Relaxed structures: AgCd2AlTe4

In AgCd2AlTe4, every Te atom was replaced by S or Se. Each began in the structure of AgCd2AlTe4, and the atoms and the lattice relaxed within its symmetry.

AgCd2AlTe4 (I-42m), relaxed in HSE06 (VASP):
{"group": "I-42m", "cell": {"a": 6.473, "c": 12.613}, "sites": [["Ag", "2a", 0, 0, 0], ["Al", "2b", 0, 0, 0.5], ["Cd", "4d", 0, 0.5, 0.25], ["Te", "8i", 0.2375, 0.2375, 0.6175]]}

AgCd2AlTe4 (I-42m), relaxed in TPSSh (VASP):
{"group": "I-42m", "cell": {"a": 6.486, "c": 12.641}, "sites": [["Ag", "2a", 0, 0, 0], ["Al", "2b", 0, 0, 0.5], ["Cd", "4d", 0, 0.5, 0.25], ["Te", "8i", 0.2382, 0.2382, 0.6172]]}

AgCd2AlS4 (I-42m), relaxed in TPSSh (VASP):
{"group": "I-42m", "cell": {"a": 5.848, "c": 11.053}, "sites": [["Ag", "2a", 0, 0, 0], ["Al", "2b", 0, 0, 0.5], ["Cd", "4d", 0, 0.5, 0.25], ["S", "8i", 0.2264, 0.2264, 0.6153]]}

AgCd2AlSe4 (I-42m), relaxed in HSE06 (VASP):
{"group": "I-42m", "cell": {"a": 6.082, "c": 11.612}, "sites": [["Ag", "2a", 0, 0, 0], ["Al", "2b", 0, 0, 0.5], ["Cd", "4d", 0, 0.5, 0.25], ["Se", "8i", 0.2302, 0.2302, 0.6164]]}

AgCd2AlSe4 (I-42m), relaxed in PBEsol (VASP):
{"group": "I-42m", "cell": {"a": 6.001, "c": 11.597}, "sites": [["Ag", "2a", 0, 0, 0], ["Al", "2b", 0, 0, 0.5], ["Cd", "4d", 0, 0.5, 0.25], ["Se", "8i", 0.2349, 0.2349, 0.616]]}

AgCd2AlSe4 (I-42m), relaxed in LDA (Quantum ESPRESSO):
{"group": "I-42m", "cell": {"a": 5.912, "c": 11.468}, "sites": [["Ag", "2a", 0, 0, 0], ["Al", "2b", 0, 0, 0.5], ["Cd", "4d", 0, 0.5, 0.25], ["Se", "8i", 0.2361, 0.2361, 0.6162]]}

AgCd2AlSe4 (I-42m), relaxed in TPSSh (VASP):
{"group": "I-42m", "cell": {"a": 6.105, "c": 11.633}, "sites": [["Ag", "2a", 0, 0, 0], ["Al", "2b", 0, 0, 0.5], ["Cd", "4d", 0, 0.5, 0.25], ["Se", "8i", 0.2305, 0.2305, 0.616]]}
